Relaxed structures: ZrN

In ZrN, one Zr atom in 16 was replaced by Rh or Ce. All runs used one cell of 32 atoms, in which the atoms and the lattice relaxed.

ZrN (Fm-3m), relaxed in HSEsol:
{"group": "Fm-3m", "cell": {"a": 4.536}, "sites": [["N", "4b", 0, 0, 0.5], ["Zr", "4a", 0, 0, 0]]}

Rh substituting for Zr in ZrN (Fm-3m), 1 in 16, relaxed in r2SCAN:
{"group": "Fmm2", "cell": {"a": 9.159, "b": 12.989, "c": 13.074}, "sites": [["N", "8b", 0.25, 0.25, 0.0016], ["N", "8b", 0.25, 0.25, 0.2537], ["N", "8c", 0, 0.1247, 0.6271], ["N", "8c", 0, 0.1249, 0.3776], ["N", "8c", 0, 0.1298, 0.1358], ["N", "8c", 0, 0.1382, 0.8714], ["N", "8d", 0.2392, 0, 0.5077], ["N", "8d", 0.2496, 0, 0.2508], ["Rh", "4a", 0, 0, 0.9455], ["Zr", "4a", 0, 0, 0.2488], ["Zr", "4a", 0, 0, 0.4996], ["Zr", "4a", 0, 0, 0.7484], ["Zr", "8c", 0, 0.2476, 0.0036], ["Zr", "8c", 0, 0.2499, 0.2525], ["Zr", "16e", 0.2461, 0.1221, 0.8794], ["Zr", "16e", 0.2463, 0.1229, 0.1256]]}

Rh substituting for Zr in ZrN (Fm-3m), 1 in 16, relaxed in PBEsol:
{"group": "Fmm2", "cell": {"a": 9.087, "b": 12.877, "c": 12.977}, "sites": [["N", "8b", 0.25, 0.25, 0.0017], ["N", "8b", 0.25, 0.25, 0.2536], ["N", "8c", 0, 0.1246, 0.6268], ["N", "8c", 0, 0.1252, 0.3776], ["N", "8c", 0, 0.1292, 0.1355], ["N", "8c", 0, 0.1359, 0.8711], ["N", "8d", 0.241, 0, 0.507], ["N", "8d", 0.2498, 0, 0.2512], ["Rh", "4a", 0, 0, 0.9489], ["Zr", "4a", 0, 0, 0.2494], ["Zr", "4a", 0, 0, 0.4997], ["Zr", "4a", 0, 0, 0.7484], ["Zr", "8c", 0, 0.2475, 0.0032], ["Zr", "8c", 0, 0.2498, 0.7522], ["Zr", "16e", 0.2467, 0.1232, 0.1257], ["Zr", "16e", 0.2468, 0.1228, 0.8792]]}

Rh substituting for Zr in ZrN (Fm-3m), 1 in 16, relaxed in HSE06:
{"group": "Fmm2", "cell": {"a": 9.114, "b": 12.918, "c": 13.011}, "sites": [["N", "8b", 0.25, 0.25, 0.0015], ["N", "8b", 0.25, 0.25, 0.2538], ["N", "8c", 0, 0.1248, 0.6269], ["N", "8c", 0, 0.1251, 0.3777], ["N", "8c", 0, 0.1299, 0.1362], ["N", "8c", 0, 0.138, 0.8707], ["N", "8d", 0.2386, 0, 0.5075], ["N", "8d", 0.2497, 0, 0.2509], ["Rh", "4a", 0, 0, 0.9457], ["Zr", "4a", 0, 0, 0.2491], ["Zr", "4a", 0, 0, 0.4999], ["Zr", "4a", 0, 0, 0.7487], ["Zr", "8c", 0, 0.2472, 0.0035], ["Zr", "8c", 0, 0.2499, 0.2525], ["Zr", "16e", 0.2459, 0.1221, 0.8794], ["Zr", "16e", 0.2462, 0.1229, 0.1256]]}

Rh substituting for Zr in ZrN (Fm-3m), 1 in 16, relaxed in HSEsol:
{"group": "Fmm2", "cell": {"a": 9.06, "b": 12.842, "c": 12.936}, "sites": [["N", "8b", 0.25, 0.25, 0.0015], ["N", "8b", 0.25, 0.25, 0.2538], ["N", "8c", 0, 0.1247, 0.6268], ["N", "8c", 0, 0.1252, 0.3777], ["N", "8c", 0, 0.1298, 0.1361], ["N", "8c", 0, 0.1373, 0.8706], ["N", "8d", 0.2393, 0, 0.5074], ["N", "8d", 0.2497, 0, 0.251], ["Rh", "4a", 0, 0, 0.9464], ["Zr", "4a", 0, 0, 0.2492], ["Zr", "4a", 0, 0, 0.4999], ["Zr", "4a", 0, 0, 0.7488], ["Zr", "8c", 0, 0.2472, 0.0034], ["Zr", "8c", 0, 0.25, 0.2525], ["Zr", "16e", 0.246, 0.1222, 0.8794], ["Zr", "16e", 0.2463, 0.123, 0.1256]]}

Ce substituting for Zr in ZrN (Fm-3m), 1 in 16, relaxed in r2SCAN:
{"group": "Im-3m", "cell": {"a": 9.229}, "sites": [["Ce", "2a", 0, 0, 0], ["N", "8c", 0.25, 0.25, 0.25], ["N", "12d", 0, 0.25, 0.5], ["N", "12e", 0, 0, 0.2589], ["Zr", "6b", 0, 0, 0.5], ["Zr", "24h", 0, 0.2508, 0.2508]]}

Ce substituting for Zr in ZrN (Fm-3m), 1 in 16, relaxed in PBEsol:
{"group": "Im-3m", "cell": {"a": 9.16}, "sites": [["Ce", "2a", 0, 0, 0], ["N", "8c", 0.25, 0.25, 0.25], ["N", "12d", 0, 0.25, 0.5], ["N", "12e", 0, 0, 0.2581], ["Zr", "6b", 0, 0, 0.5], ["Zr", "24h", 0, 0.2511, 0.2511]]}

Ce substituting for Zr in ZrN (Fm-3m), 1 in 16, relaxed in HSE06:
{"group": "Im-3m", "cell": {"a": 9.177}, "sites": [["Ce", "2a", 0, 0, 0], ["N", "8c", 0.25, 0.25, 0.25], ["N", "12d", 0, 0.25, 0.5], ["N", "12e", 0, 0, 0.2582], ["Zr", "6b", 0, 0, 0.5], ["Zr", "24h", 0, 0.2506, 0.2506]]}

Ce substituting for Zr in ZrN (Fm-3m), 1 in 16, relaxed in HSEsol:
{"group": "Im-3m", "cell": {"a": 9.125}, "sites": [["Ce", "2a", 0, 0, 0], ["N", "8c", 0.25, 0.25, 0.25], ["N", "12d", 0, 0.25, 0.5], ["N", "12e", 0, 0, 0.2581], ["Zr", "6b", 0, 0, 0.5], ["Zr", "24h", 0, 0.2507, 0.2507]]}
